Relaxed structures: Hg3ZnSe2Te2

In Hg3ZnSe2Te2, every Hg atom was replaced by Mg or Pb. Each began in the structure of Hg3ZnSe2Te2, and the atoms and the lattice relaxed within its symmetry.

Hg3ZnSe2Te2 (Pmm2), relaxed in r2SCAN:
{"group": "Pmm2", "cell": {"a": 4.401, "b": 8.887, "c": 6.255}, "sites": [["Hg", "1b", 0, 0.5, 0.9873], ["Hg", "2h", 0.5, 0.2403, 0.5171], ["Se", "1c", 0.5, 0, 0.782], ["Se", "1d", 0.5, 0.5, 0.7393], ["Te", "2g", 0, 0.2371, 0.2367], ["Zn", "1a", 0, 0, 0.9838]]}

Hg3ZnSe2Te2 (Pmm2), relaxed in r2SCAN+SOC:
{"group": "Pmm2", "cell": {"a": 4.393, "b": 8.86, "c": 6.237}, "sites": [["Hg", "1b", 0, 0.5, 0.9878], ["Hg", "2h", 0.5, 0.2411, 0.517], ["Se", "1c", 0.5, 0, 0.7803], ["Se", "1d", 0.5, 0.5, 0.7404], ["Te", "2g", 0, 0.2375, 0.2374], ["Zn", "1a", 0, 0, 0.9828]]}

Hg3ZnSe2Te2 (Pmm2), relaxed in r2SCANh:
{"group": "Pmm2", "cell": {"a": 4.407, "b": 8.852, "c": 6.208}, "sites": [["Hg", "1b", 0, 0.5, 0.9883], ["Hg", "2h", 0.5, 0.2408, 0.516], ["Se", "1c", 0.5, 0, 0.7808], ["Se", "1d", 0.5, 0.5, 0.7406], ["Te", "2g", 0, 0.2371, 0.2376], ["Zn", "1a", 0, 0, 0.9832]]}

Mg3ZnSe2Te2 (Pmm2), relaxed in PBEsol:
{"group": "Pmm2", "cell": {"a": 4.29, "b": 8.691, "c": 6.097}, "sites": [["Mg", "1b", 0, 0.5, 0.9747], ["Mg", "2h", 0.5, 0.2429, 0.5238], ["Se", "1c", 0.5, 0, 0.7706], ["Se", "1d", 0.5, 0.5, 0.7391], ["Te", "2g", 0, 0.2428, 0.2401], ["Zn", "1a", 0, 0, 0.9879]]}

Mg3ZnSe2Te2 (Pmm2), relaxed in r2SCAN+SOC:
{"group": "Pmm2", "cell": {"a": 4.317, "b": 8.713, "c": 6.119}, "sites": [["Mg", "1b", 0, 0.5, 0.9741], ["Mg", "2h", 0.5, 0.2436, 0.5235], ["Se", "1c", 0.5, 0, 0.768], ["Se", "1d", 0.5, 0.5, 0.7404], ["Te", "2g", 0, 0.2437, 0.2412], ["Zn", "1a", 0, 0, 0.988]]}

Pb3ZnSe2Te2 (Pmm2), relaxed in PBEsol (doubtful: two programs disagree under PBEsol):
{"group": "Pmm2", "cell": {"a": 4.331, "b": 11.864, "c": 4.618}, "sites": [["Pb", "1b", 0, 0.5, 0.1031], ["Pb", "2h", 0.5, 0.2444, 0.6402], ["Se", "1c", 0.5, 0, 0.6817], ["Se", "1d", 0.5, 0.5, 0.6751], ["Te", "2g", 0, 0.2194, 0.1577], ["Zn", "1a", 0, 0, 0.9443]]}

Pb3ZnSe2Te2 (Pmm2), relaxed in r2SCAN+SOC:
{"group": "Pmm2", "cell": {"a": 4.341, "b": 11.971, "c": 4.832}, "sites": [["Pb", "1b", 0, 0.5, 0.0771], ["Pb", "2h", 0.5, 0.2406, 0.6141], ["Se", "1c", 0.5, 0, 0.7113], ["Se", "1d", 0.5, 0.5, 0.6862], ["Te", "2g", 0, 0.2176, 0.1665], ["Zn", "1a", 0, 0, 0.9641]]}

Pb3ZnSe2Te2 (Pmm2), relaxed in r2SCANh:
{"group": "Pmm2", "cell": {"a": 4.36, "b": 11.97, "c": 4.768}, "sites": [["Pb", "1b", 0, 0.5, 0.0832], ["Pb", "2h", 0.5, 0.2411, 0.6232], ["Se", "1c", 0.5, 0, 0.7037], ["Se", "1d", 0.5, 0.5, 0.6844], ["Te", "2g", 0, 0.2186, 0.1623], ["Zn", "1a", 0, 0, 0.9576]]}

Pb3ZnSe2Te2 (Pmm2), held on the lattice of Hg3ZnSe2Te2, relaxed in r2SCAN:
{"group": "Pmm2", "cell": {"a": 4.4, "b": 8.895, "c": 6.254}, "sites": [["Pb", "1b", 0, 0.5, 0.8884], ["Pb", "2h", 0.5, 0.1908, 0.5289], ["Se", "1c", 0.5, 0, 0.911], ["Se", "1d", 0.5, 0.5, 0.6091], ["Te", "2g", 0, 0.265, 0.2313], ["Zn", "1a", 0, 0, 0.0711]]}

Pb3ZnSe2Te2 (Pmm2), held on the lattice of Hg3ZnSe2Te2, relaxed in PBEsol:
{"group": "Pmm2", "cell": {"a": 4.369, "b": 8.815, "c": 6.198}, "sites": [["Pb", "1b", 0, 0.5, 0.8716], ["Pb", "2h", 0.5, 0.1822, 0.5301], ["Se", "1c", 0.5, 0, 0.9203], ["Se", "1d", 0.5, 0.5, 0.5923], ["Te", "2g", 0, 0.2734, 0.2333], ["Zn", "1a", 0, 0, 0.089]]}

Pb3ZnSe2Te2 (Pmm2), held on the lattice of Hg3ZnSe2Te2, relaxed in r2SCAN+SOC:
{"group": "Pmm2", "cell": {"a": 4.393, "b": 8.866, "c": 6.234}, "sites": [["Pb", "1b", 0, 0.5, 0.8808], ["Pb", "2h", 0.5, 0.186, 0.529], ["Se", "1c", 0.5, 0, 0.9159], ["Se", "1d", 0.5, 0.5, 0.6028], ["Te", "2g", 0, 0.2684, 0.2325], ["Zn", "1a", 0, 0, 0.0775]]}
